Hexagonal Ti6ZnSi from first principles

Ti6ZnSi was derived from Ti6GaSi (P-6m2) by replacing Ga by Zn.

How was it computed?
We optimised the atoms and lattice with plane-wave r2SCAN in our DFT code, keeping the symmetry. For comparison we relaxed it with PBEsol (our DFT code) and the machine-learned potential PET-OMat-S.

Computing times, on virtual CPUs of a shared Intel Xeon server
Method | k-points | One run
r2SCAN (our DFT code) | 8×8×9 | 2.2 min on 1 CPU
r2SCAN (VASP) | 8×8×9 | not given
PBEsol (our DFT code) | 8×8×9 | 91 s on 1 CPU
OFR2 (VASP) | 8×8×9 | not given
r2SCAN+SOC (our DFT code) | 8×8×9 | 2.1 min on 4 CPUs
HSE06 (our DFT code) | 8×8×9 | 2.3 min on 8 CPUs
PET-OMat-S | n/a | under 1 s on 1 CPU
One run is the wall time to compute the 8-atom cell from scratch, at fixed geometry with those k-points, plus any analysis of its bands, orbitals and charges, which differs between methods.

Where are the atoms?
data_Ti6ZnSi
_symmetry_space_group_name_H-M 'P-6m2'
_symmetry_Int_Tables_number 187
_cell_length_a 5.638
_cell_length_b 5.638
_cell_length_c 4.569
_cell_angle_alpha 90
_cell_angle_beta 90
_cell_angle_gamma 120
loop_
_atom_site_label
_atom_site_fract_x
_atom_site_fract_y
_atom_site_fract_z
Si1 0 0 0.5
Ti1 0.1601 0.3202 0
Ti2 0.503 0.006 0.5
Zn1 0.6667 0.3333 0

What does the calculation predict?
Property | r2SCAN | PBEsol | PET-OMat-S
Formation energy (eV/atom) | −0.323 | −0.340 | −0.308
Volume per atom (Å³) | 15.72 | 15.31 | 15.93
Bulk modulus (GPa) | n/a | 132 | n/a
Shear modulus (GPa) | n/a | 56 | n/a
Debye temperature from elasticity (K) | n/a | 443 | n/a
Highest TO phonon at Γ (cm⁻¹) | n/a | 305 | 320

It has no band gap in r2SCAN. It has none in HSE06 either.

What is known of its stability?
At 0 K, PBEsol finds no imaginary vibration at the zone centre, though PET-OMat-S finds it unstable against strain.